Relaxed structures: Ti2GaC

In Ti2GaC, one C atom in 8 was replaced by Cl or Br. All runs used one cell of 32 atoms, in which the atoms and the lattice relaxed.

Cl substituting for C in Ti2GaC (P63/mmc), 1 in 8, relaxed in r2SCAN:
{"group": "P-3m1", "cell": {"a": 6.197, "c": 13.347}, "sites": [["C", "1b", 0, 0, 0.5], ["C", "3e", 0, 0.5, 0], ["C", "3f", 0, 0.5, 0.5], ["Cl", "1a", 0, 0, 0], ["Ga", "2d", "1/3", "2/3", 0.7441], ["Ga", "6i", 0.1685, 0.337, 0.2514], ["Ti", "2d", "1/3", "2/3", 0.0868], ["Ti", "2d", "1/3", "2/3", 0.4153], ["Ti", "6i", 0.1663, 0.3326, 0.5853], ["Ti", "6i", 0.1794, 0.3589, 0.9078]]}

Cl substituting for C in Ti2GaC (P63/mmc), 1 in 8, relaxed in PBEsol:
{"group": "P-3m1", "cell": {"a": 6.146, "c": 13.275}, "sites": [["C", "1b", 0, 0, 0.5], ["C", "3e", 0, 0.5, 0], ["C", "3f", 0, 0.5, 0.5], ["Cl", "1a", 0, 0, 0], ["Ga", "2d", "1/3", "2/3", 0.7442], ["Ga", "6i", 0.1681, 0.3362, 0.2514], ["Ti", "2d", "1/3", "2/3", 0.0868], ["Ti", "2d", "1/3", "2/3", 0.4153], ["Ti", "6i", 0.1663, 0.3326, 0.5852], ["Ti", "6i", 0.1788, 0.3576, 0.9082]]}

Cl substituting for C in Ti2GaC (P63/mmc), 1 in 8, relaxed in r2SCAN+SOC:
{"group": "P-3m1", "cell": {"a": 6.196, "c": 13.343}, "sites": [["C", "1b", 0, 0, 0.5], ["C", "3e", 0, 0.5, 0], ["C", "3f", 0, 0.5, 0.5], ["Cl", "1a", 0, 0, 0], ["Ga", "2d", "1/3", "2/3", 0.744], ["Ga", "6i", 0.1685, 0.337, 0.2514], ["Ti", "2d", "1/3", "2/3", 0.0868], ["Ti", "2d", "1/3", "2/3", 0.4153], ["Ti", "6i", 0.1663, 0.3326, 0.5854], ["Ti", "6i", 0.1795, 0.359, 0.9077]]}

Cl substituting for C in Ti2GaC (P63/mmc), 1 in 8, relaxed in HSE06:
{"group": "P-3m1", "cell": {"a": 6.165, "c": 13.338}, "sites": [["C", "1b", 0, 0, 0.5], ["C", "3e", 0, 0.5, 0], ["C", "3f", 0, 0.5, 0.5], ["Cl", "1a", 0, 0, 0], ["Ga", "2d", "1/3", "2/3", 0.7443], ["Ga", "6i", 0.1681, 0.3362, 0.2513], ["Ti", "2d", "1/3", "2/3", 0.0862], ["Ti", "2d", "1/3", "2/3", 0.4158], ["Ti", "6i", 0.1664, 0.3327, 0.5846], ["Ti", "6i", 0.1793, 0.3586, 0.9088]]}

Br substituting for C in Ti2GaC (P63/mmc), 1 in 8, relaxed in r2SCAN:
{"group": "P-3m1", "cell": {"a": 6.237, "c": 13.378}, "sites": [["Br", "1a", 0, 0, 0], ["C", "1b", 0, 0, 0.5], ["C", "3e", 0, 0.5, 0], ["C", "3f", 0, 0.5, 0.5], ["Ga", "2d", "1/3", "2/3", 0.7407], ["Ga", "6i", 0.1701, 0.3403, 0.2521], ["Ti", "2d", "1/3", "2/3", 0.086], ["Ti", "2d", "1/3", "2/3", 0.4161], ["Ti", "6i", 0.1662, 0.3324, 0.5849], ["Ti", "6i", 0.1844, 0.3688, 0.9048]]}

Br substituting for C in Ti2GaC (P63/mmc), 1 in 8, relaxed in PBEsol:
{"group": "P-3m1", "cell": {"a": 6.186, "c": 13.308}, "sites": [["Br", "1a", 0, 0, 0], ["C", "1b", 0, 0, 0.5], ["C", "3e", 0, 0.5, 0], ["C", "3f", 0, 0.5, 0.5], ["Ga", "2d", "1/3", "2/3", 0.7408], ["Ga", "6i", 0.1693, 0.3387, 0.2521], ["Ti", "2d", "1/3", "2/3", 0.0861], ["Ti", "2d", "1/3", "2/3", 0.416], ["Ti", "6i", 0.1662, 0.3324, 0.5847], ["Ti", "6i", 0.1839, 0.3679, 0.9052]]}

Br substituting for C in Ti2GaC (P63/mmc), 1 in 8, relaxed in r2SCAN+SOC:
{"group": "P-3m1", "cell": {"a": 6.236, "c": 13.38}, "sites": [["Br", "1a", 0, 0, 0], ["C", "1b", 0, 0, 0.5], ["C", "3e", 0, 0.5, 0], ["C", "3f", 0, 0.5, 0.5], ["Ga", "2d", "1/3", "2/3", 0.7407], ["Ga", "6i", 0.1702, 0.3404, 0.2521], ["Ti", "2d", "1/3", "2/3", 0.086], ["Ti", "2d", "1/3", "2/3", 0.4161], ["Ti", "6i", 0.1662, 0.3323, 0.5849], ["Ti", "6i", 0.1844, 0.3689, 0.9048]]}

Br substituting for C in Ti2GaC (P63/mmc), 1 in 8, relaxed in HSE06:
{"group": "P-3m1", "cell": {"a": 6.204, "c": 13.379}, "sites": [["Br", "1a", 0, 0, 0], ["C", "1b", 0, 0, 0.5], ["C", "3e", 0, 0.5, 0], ["C", "3f", 0, 0.5, 0.5], ["Ga", "2d", "1/3", "2/3", 0.741], ["Ga", "6i", 0.169, 0.3381, 0.2519], ["Ti", "2d", "1/3", "2/3", 0.0855], ["Ti", "2d", "1/3", "2/3", 0.4164], ["Ti", "6i", 0.1663, 0.3327, 0.5841], ["Ti", "6i", 0.1843, 0.3686, 0.906]]}
